Relaxed structures: TlFeBr4

Films of TlFeBr4 with (001) faces were cut to different thicknesses. Each has the bulk's composition, and bare surfaces. The in-plane lattice was held at the bulk's, and all atoms relaxed.

TlFeBr4 (Pnna), spin-polarized, not the ground state, relaxed in HSE06:
{"group": "Pnna", "cell": {"a": 7.811, "b": 10.771, "c": 10.631}, "sites": [["Br", "8e", 0.0089, 0.5365, 0.6906], ["Br", "8e", 0.1813, 0.1743, 0.5586], ["Fe", "4c", 0.25, 0, 0.6814], ["Tl", "4d", 0.159, 0.75, 0.25]]}

TlFeBr4 (Pnna), spin-polarized, not the ground state, relaxed in PBEsol:
{"group": "Pnna", "cell": {"a": 7.587, "b": 10.14, "c": 10.129}, "sites": [["Br", "8e", 0.0059, 0.5434, 0.6866], ["Br", "8e", 0.1731, 0.182, 0.5525], ["Fe", "4c", 0.25, 0, 0.68], ["Tl", "4d", 0.1636, 0.75, 0.25]]}

TlFeBr4 (Pnna), spin-polarized, not the ground state, relaxed in r2SCAN:
{"group": "Pnna", "cell": {"a": 7.756, "b": 10.36, "c": 10.319}, "sites": [["Br", "8e", 0.0093, 0.5437, 0.6872], ["Br", "8e", 0.1731, 0.1789, 0.5537], ["Fe", "4c", 0.25, 0, 0.6808], ["Tl", "4d", 0.1664, 0.75, 0.25]]}

The (001) surface of TlFeBr4 (Pnna), 5.1 Å film, spin-polarized, not the ground state, relaxed in HSE06:
12
Lattice="7.8195 0 0 0 10.7742 0 0 0 16.9994" pbc="T T F"
Br 1.404 1.856 6.486
Br 2.506 8.918 6.486
Fe 1.955 0 7.81
Br 3.845 4.975 7.837
Br 0.065 5.8 7.837
Tl 6.809 2.694 8.5
Tl 4.921 8.081 8.5
Br 3.845 0.412 9.163
Fe 1.955 5.387 9.19
Br 0.065 10.362 9.163
Br 1.404 3.531 10.514
Br 2.506 7.243 10.514

The (001) surface of TlFeBr4 (Pnna), 5.1 Å film, spin-polarized, not the ground state, relaxed in PBEsol:
12
Lattice="7.5888 0 0 0 10.1414 0 0 0 16.9994" pbc="T T F"
Br 1.298 1.822 6.51
Br 2.496 8.319 6.51
Fe 1.897 0 7.819
Br 3.759 4.603 7.842
Br 0.035 5.539 7.842
Tl 6.547 2.535 8.5
Tl 4.836 7.606 8.5
Br 3.759 0.468 9.158
Fe 1.897 5.071 9.18
Br 0.035 9.674 9.158
Br 1.298 3.249 10.49
Br 2.496 6.893 10.49

The (001) surface of TlFeBr4 (Pnna), 5.1 Å film, spin-polarized, not the ground state, relaxed in r2SCAN:
12
Lattice="7.7569 0 0 0 10.3623 0 0 0 16.9994" pbc="T T F"
Br 1.342 1.837 6.499
Br 2.536 8.525 6.499
Fe 1.939 0 7.825
Br 3.823 4.716 7.828
Br 0.056 5.647 7.828
Tl 6.675 2.591 8.5
Tl 4.961 7.772 8.5
Br 3.823 0.466 9.171
Fe 1.939 5.181 9.174
Br 0.056 9.897 9.171
Br 1.342 3.344 10.5
Br 2.536 7.018 10.5

The (001) surface of TlFeBr4 (Pnna), 10.1 Å film, spin-polarized, not the ground state, relaxed in HSE06:
24
Lattice="7.8195 0 0 0 10.7742 0 0 0 22.0655" pbc="T T F"
Br 1.373 1.86 6.338
Br 2.537 8.914 6.338
Fe 1.955 0 7.628
Br 3.847 5.01 7.703
Br 0.063 5.764 7.703
Tl 6.705 2.662 8.453
Tl 5.024 8.112 8.453
Br 3.838 0.435 8.997
Fe 1.955 5.387 9.042
Br 0.072 10.339 8.997
Br 1.441 3.517 10.382
Br 2.469 7.257 10.382
Br 5.351 3.517 11.683
Br 6.378 7.257 11.683
Fe 5.865 5.387 13.023
Br 7.748 0.435 13.068
Br 3.981 10.339 13.068
Tl 2.796 2.662 13.613
Tl 1.114 8.112 13.613
Fe 5.865 0 14.437
Br 7.757 5.01 14.362
Br 3.972 5.764 14.362
Br 5.283 1.86 15.727
Br 6.446 8.914 15.727

The (001) surface of TlFeBr4 (Pnna), 10.1 Å film, spin-polarized, not the ground state, relaxed in PBEsol:
24
Lattice="7.5888 0 0 0 10.1414 0 0 0 22.0655" pbc="T T F"
Br 1.29 1.832 6.516
Br 2.504 8.309 6.516
Fe 1.897 0 7.792
Br 3.76 4.63 7.844
Br 0.034 5.512 7.844
Tl 6.44 2.513 8.564
Tl 4.944 7.629 8.564
Br 3.755 0.468 9.151
Fe 1.897 5.071 9.17
Br 0.04 9.674 9.151
Br 1.323 3.236 10.493
Br 2.472 6.906 10.493
Br 5.117 3.236 11.572
Br 6.266 6.906 11.572
Br 7.549 0.468 12.915
Fe 5.692 5.071 12.895
Br 3.834 9.674 12.915
Tl 2.645 2.513 13.501
Tl 1.149 7.629 13.501
Br 7.554 4.63 14.221
Br 3.829 5.512 14.221
Fe 5.692 0 14.273
Br 5.084 1.832 15.55
Br 6.299 8.309 15.55

The (001) surface of TlFeBr4 (Pnna), 10.1 Å film, spin-polarized, not the ground state, relaxed in r2SCAN:
24
Lattice="7.7569 0 0 0 10.3623 0 0 0 22.0655" pbc="T T F"
Br 1.339 1.847 6.448
Br 2.54 8.515 6.448
Fe 1.939 0 7.741
Br 3.82 4.735 7.8
Br 0.059 5.627 7.8
Tl 6.56 2.563 8.516
Tl 5.075 7.799 8.516
Br 3.814 0.473 9.111
Fe 1.939 5.181 9.134
Br 0.064 9.89 9.111
Br 1.351 3.336 10.475
Br 2.528 7.026 10.475
Br 5.229 3.336 11.59
Br 6.406 7.026 11.59
Fe 5.818 5.181 12.931
Br 7.692 0.473 12.954
Br 3.943 9.89 12.954
Tl 2.682 2.563 13.549
Tl 1.196 7.799 13.549
Fe 5.818 0 14.324
Br 7.698 4.735 14.266
Br 3.937 5.627 14.266
Br 5.217 1.847 15.618
Br 6.418 8.515 15.618

The (001) surface of TlFeBr4 (Pnna), 15.2 Å film, spin-polarized, not the ground state, relaxed in HSE06:
36
Lattice="7.8195 0 0 0 10.7742 0 0 0 27.1316" pbc="T T F"
Br 1.381 1.863 6.235
Br 2.529 8.911 6.235
Fe 1.955 0 7.523
Br 3.845 5.007 7.595
Br 0.065 5.767 7.595
Tl 6.702 2.665 8.339
Tl 5.027 8.109 8.339
Br 3.84 0.43 8.889
Fe 1.955 5.387 8.936
Br 0.069 10.344 8.889
Br 1.434 3.52 10.277
Br 2.476 7.254 10.277
Br 5.325 3.513 11.539
Br 6.404 7.261 11.539
Fe 5.865 5.387 12.848
Br 7.749 0.396 12.928
Br 3.98 10.378 12.928
Tl 2.678 2.694 13.566
Tl 1.232 8.081 13.566
Br 7.749 4.991 14.203
Br 3.98 5.783 14.203
Fe 5.865 0 14.283
Br 5.325 1.874 15.592
Br 6.404 8.9 15.592
Br 1.434 1.867 16.855
Br 2.476 8.907 16.855
Fe 1.955 0 18.196
Br 3.84 4.957 18.242
Br 0.069 5.817 18.242
Tl 6.702 2.722 18.792
Tl 5.027 8.052 18.792
Br 3.845 0.38 19.536
Br 0.065 10.394 19.536
Fe 1.955 5.387 19.609
Br 1.381 3.524 20.897
Br 2.529 7.25 20.897

The (001) surface of TlFeBr4 (Pnna), 15.2 Å film, spin-polarized, not the ground state, relaxed in PBEsol:
36
Lattice="7.5888 0 0 0 10.1414 0 0 0 27.1316" pbc="T T F"
Br 1.293 1.833 6.517
Br 2.501 8.308 6.517
Fe 1.897 0 7.794
Br 3.759 4.629 7.842
Br 0.035 5.513 7.842
Tl 6.438 2.517 8.561
Tl 4.946 7.625 8.561
Br 3.756 0.466 9.151
Fe 1.897 5.071 9.17
Br 0.038 9.676 9.151
Br 1.322 3.235 10.492
Br 2.473 6.906 10.492
Br 5.108 3.225 11.566
Br 6.275 6.916 11.566
Br 7.545 0.44 12.924
Fe 5.692 5.071 12.858
Br 3.839 9.701 12.924
Tl 2.554 2.535 13.566
Tl 1.241 7.606 13.566
Br 7.545 4.63 14.207
Br 3.839 5.511 14.207
Fe 5.692 0 14.274
Br 5.108 1.845 15.565
Br 6.275 8.296 15.565
Br 1.322 1.835 16.639
Br 2.473 8.306 16.639
Fe 1.897 0 17.962
Br 3.756 4.605 17.981
Br 0.038 5.536 17.981
Tl 6.438 2.554 18.571
Tl 4.946 7.587 18.571
Br 3.759 0.442 19.29
Fe 1.897 5.071 19.338
Br 0.035 9.699 19.29
Br 1.293 3.238 20.614
Br 2.501 6.904 20.614

The (001) surface of TlFeBr4 (Pnna), 15.2 Å film, spin-polarized, not the ground state, relaxed in r2SCAN:
36
Lattice="7.7569 0 0 0 10.3623 0 0 0 27.1316" pbc="T T F"
Br 1.344 1.847 6.412
Br 2.535 8.516 6.412
Fe 1.939 0 7.707
Br 3.819 4.733 7.749
Br 0.06 5.629 7.749
Tl 6.558 2.568 8.467
Tl 5.078 7.794 8.467
Br 3.817 0.466 9.076
Fe 1.939 5.181 9.085
Br 0.062 9.896 9.076
Br 1.346 3.338 10.426
Br 2.533 7.024 10.426
Br 5.22 3.329 11.534
Br 6.415 7.033 11.534
Fe 5.818 5.181 12.848
Br 7.685 0.454 12.924
Br 3.951 9.909 12.924
Tl 2.59 2.591 13.566
Tl 1.289 7.772 13.566
Br 7.685 4.727 14.208
Br 3.951 5.635 14.208
Fe 5.818 0 14.284
Br 5.22 1.852 15.598
Br 6.415 8.51 15.598
Br 1.346 1.843 16.705
Br 2.533 8.52 16.705
Fe 1.939 0 18.046
Br 3.817 4.715 18.056
Br 0.062 5.647 18.056
Tl 6.558 2.613 18.665
Tl 5.078 7.749 18.665
Br 3.819 0.448 19.382
Fe 1.939 5.181 19.424
Br 0.06 9.915 19.382
Br 1.344 3.334 20.72
Br 2.535 7.028 20.72
